Tetragonal TaWCo8Cu2 from first principles

This crystal was built from TaCo4Cu (F-43m) by making a 1 + 1 superlattice of Ta and W (001) planes.

Method
VASP relaxed the cell in r2SCAN, with PBE PAW potentials (Co, Cu, Ta_pv, W_sv), a 500 eV cutoff, Gaussian smearing of 0.1 eV. A copy was also relaxed with PBEsol (VASP) and the machine-learned potential PET-OMat-S.

Computing times, on virtual CPUs of a shared AMD EPYC server
Method | k-points | One run
r2SCAN (VASP) | 7×7×5 | not given
PBEsol (VASP) | 7×7×5 | not given
v2-sregTM (VASP) | 7×7×5 | not given
MS2 (VASP) | 7×7×5 | not given
PET-OMat-S | n/a | under 1 s on 1 CPU
PBEsol+DMFT (w2dynamics) | 8×8×6 | 9.7 min on 16 CPUs
One run is the wall time to compute the 12-atom cell from scratch, at fixed geometry with those k-points, plus any analysis of its bands, orbitals and charges, which differs between methods. DMFT's k-points and times are for primitive cells, which can have fewer atoms, and one run covers its bands and all the iterations of its loop.

The properties listed below are for a state with no moment on Co. Optical values are for the mean permittivity over polarisations, from direct transitions, broadened by 0.1 eV or more, and lack excitons, local fields and phonons. They have a k-mesh of their own (10×10×8), which can leave them a few per cent off. Free electrons have Gaussian fillings of 0.2 eV here, and an assumed damping of 0.1 eV. In tests on known metals, the reflectance of orange or red light was typically 5 points off, but up to 30 in coloured ones such as copper and gold. In tests on known crystals, the index and extinction at 193 nm were typically 0.1 off, and at times 0.6. A review of the runs doubts the refractive index at 589 nm, reflectance at 589 nm, extinction coefficient at 193 nm, formation energy and volume per atom from r2SCAN (VASP), as a missing or small moment may come from starting with too little spin, or none.

Properties
Formation energy (eV/atom): r2SCAN gives 0.193, PBEsol gives −0.013, PET-OMat-S gives 0.024
Volume per atom (Å³): r2SCAN gives 11.36, PBEsol gives 11.25, PET-OMat-S gives 11.76
Reflectance at 589 nm (%): r2SCAN gives 60.3, PBEsol gives 61.0
Refractive index at 589 nm: r2SCAN gives 3.44, PBEsol gives 3.50
Extinction coefficient at 193 nm: r2SCAN gives 2.36, PBEsol gives 2.46
Bulk modulus (GPa): PET-OMat-S gives 191

It has no band gap in r2SCAN, and the states at the Fermi level are mainly Co d. In GPAW, PBEsol gives an extinction coefficient at 193 nm of 2.20 (while in VASP it gives 2.46). Dynamical mean-field theory (PBEsol+DMFT in w2dynamics; U = 7.3 eV and J = 0.88 eV on Co d) describes the paramagnet at 600 K. Such results depend on U and J. The paramagnet is a Fermi liquid. It has a mass enhancement of 1.5 and no large unscreened d moment.

Stability
At 0 K, PET-OMat-S finds no imaginary vibration in a supercell of 48 atoms. In r2SCAN it is unstable against its elements.

Structure
data_TaWCo8Cu2
_symmetry_space_group_name_H-M 'P-4m2'
_symmetry_Int_Tables_number 115
_cell_length_a 4.586
_cell_length_b 4.586
_cell_length_c 6.482
_cell_angle_alpha 90
_cell_angle_beta 90
_cell_angle_gamma 90
loop_
_atom_site_label
_atom_site_fract_x
_atom_site_fract_y
_atom_site_fract_z
Co1 0 0.246 0.3733
Co2 0.2496 0.5 0.1217
Cu1 0.5 0 0.2487
W1 0 0 0
Ta1 0.5 0.5 0.5